Relaxed structures: CdZn2O3

One point defect at a time was put into CdZn2O3: O vacancy (site 5 of 6); Zn vacancy (site 3 of 4). The perfect cell has 48 atoms. Its lattice was held, and the atoms relaxed.

CdZn2O3 (P3m1), relaxed in PBEsol:
{"group": "P3m1", "cell": {"a": 3.315, "c": 16.501}, "sites": [["Cd", "1a", 0, 0, 0.1651], ["Cd", "1a", 0, 0, 0.51], ["O", "1a", 0, 0, 0.2977], ["O", "1a", 0, 0, 0.643], ["O", "1a", 0, 0, 0.9528], ["O", "1c", "2/3", "1/3", 0.1064], ["O", "1c", "2/3", "1/3", 0.4515], ["O", "1c", "2/3", "1/3", 0.798], ["Zn", "1a", 0, 0, 0.834], ["Zn", "1c", "2/3", "1/3", 0.3341], ["Zn", "1c", "2/3", "1/3", 0.679], ["Zn", "1c", "2/3", "1/3", 0.9889]]}

A neutral O vacancy (site 5 of 6) in CdZn2O3 (P3m1), 48-atom cell, relaxed in PBEsol:
{"group": "P3m1", "cell": {"a": 6.629, "c": 16.501}, "sites": [["Cd", "1a", 0, 0, 0.166], ["Cd", "1a", 0, 0, 0.5091], ["Cd", "3d", 0.0006, 0.5003, 0.5112], ["Cd", "3d", 0.5021, 0.0043, 0.1618], ["O", "1a", 0, 0, 0.2978], ["O", "1a", 0, 0, 0.6424], ["O", "1b", "1/3", "2/3", 0.1067], ["O", "1b", "1/3", "2/3", 0.4508], ["O", "1b", "1/3", "2/3", 0.798], ["O", "3d", 0.3257, 0.1629, 0.8015], ["O", "3d", 0.3267, 0.1633, 0.102], ["O", "3d", 0.3352, 0.1676, 0.4513], ["O", "3d", 0.5001, 0.0002, 0.9527], ["O", "3d", 0.5002, 0.0005, 0.2952], ["O", "3d", 0.501, 0.0019, 0.6447], ["Zn", "1a", 0, 0, 0.8538], ["Zn", "1b", "1/3", "2/3", 0.3328], ["Zn", "1b", "1/3", "2/3", 0.679], ["Zn", "1b", "1/3", "2/3", 0.9892], ["Zn", "3d", 0.0008, 0.5004, 0.8334], ["Zn", "3d", 0.3253, 0.1626, 0.9848], ["Zn", "3d", 0.3291, 0.1645, 0.6821], ["Zn", "3d", 0.3352, 0.1676, 0.3337]]}

A neutral Zn vacancy (site 3 of 4) in CdZn2O3 (P3m1), 48-atom cell, spin-polarized, relaxed in PBEsol:
{"group": "P3m1", "cell": {"a": 6.629, "c": 16.501}, "sites": [["Cd", "1a", 0, 0, 0.1621], ["Cd", "1a", 0, 0, 0.5107], ["Cd", "3d", 0.5001, 0.0001, 0.1649], ["Cd", "3d", 0.5001, 0.0003, 0.5104], ["O", "1a", 0, 0, 0.2954], ["O", "1a", 0, 0, 0.6431], ["O", "1a", 0, 0, 0.9638], ["O", "1b", "1/3", "2/3", 0.1066], ["O", "1b", "1/3", "2/3", 0.4512], ["O", "1b", "1/3", "2/3", 0.7993], ["O", "3d", 0.0001, 0.5, 0.2971], ["O", "3d", 0.0005, 0.5003, 0.9537], ["O", "3d", 0.0008, 0.5004, 0.6424], ["O", "3d", 0.3327, 0.1664, 0.451], ["O", "3d", 0.3365, 0.1683, 0.1057], ["O", "3d", 0.3626, 0.1813, 0.7969], ["Zn", "1b", "1/3", "2/3", 0.3343], ["Zn", "1b", "1/3", "2/3", 0.6794], ["Zn", "1b", "1/3", "2/3", 0.9885], ["Zn", "3d", 0.3297, 0.1649, 0.9866], ["Zn", "3d", 0.3309, 0.1655, 0.6817], ["Zn", "3d", 0.3323, 0.1661, 0.3338], ["Zn", "3d", 0.5004, 0.0008, 0.8339]]}
